FeCu2Al4 (I4/mmm)

The starting structure is a calculated one from the Alexandria database (agm006066277).

r2SCAN: meta-GGA DFT (our DFT code), gave the structure
PBEsol: plane-wave DFT (our DFT code), relaxed for itself
MACE-MPA-0: machine-learned potential, relaxed for itself
HSE06: hybrid DFT (our DFT code), relaxed for itself

Computing times, on virtual CPUs of a shared AMD EPYC server
Method | k-points | One run
r2SCAN (our DFT code) | 9×9×9 | 38 s on 1 CPU
r2SCAN (VASP) | 9×9×9 | not given
PBEsol (our DFT code) | 9×9×9 | 33 s on 1 CPU
r2SCAN+rVV10 (our DFT code) | 9×9×9 | 1.8 min on 1 CPU
OFR2 (VASP) | 9×9×9 | not given
HSE06 (our DFT code) | 9×9×9 | 47 s on 8 CPUs
HSEsol (our DFT code) | 9×9×9 | 33 s on 8 CPUs
MACE-MPA-0 | n/a | under 1 s on 1 CPU
One run is the wall time to compute the 7-atom cell from scratch, at fixed geometry with those k-points, plus any analysis of its bands, orbitals and charges, which differs between methods.

The properties listed below are for a state with no moment on Fe. HSE06 tends to make a metal's bands too wide and its moments too large, so a GGA is often nearer to measurement. The density of states is a broadened average over interpolated bands, and can be 20% or more from the value at the Fermi level itself.

Formation energy (eV/atom): r2SCAN gives −0.183, PBEsol gives −0.255, MACE-MPA-0 gives −0.268, HSE06 gives −0.058
Bulk modulus (GPa): PBEsol gives 130, MACE-MPA-0 gives 125, HSE06 gives 124
Density of states within 0.4 eV of E_F (states/eV per atom): r2SCAN gives 0.47, PBEsol gives 0.48, HSE06 gives 0.35
Shear modulus (GPa): PBEsol gives 75, MACE-MPA-0 gives 65, HSE06 gives 76

At 0 K, PBEsol finds no imaginary vibration at the zone centre.

The crystal is tetragonal, I4/mmm (No. 139), with a = 4.056 Å, c = 11.673 Å. Its sites are Al 8g (0, 1/2, 0.1129); Fe 2a (0, 0, 0); Cu 4e (0, 0, 0.2394).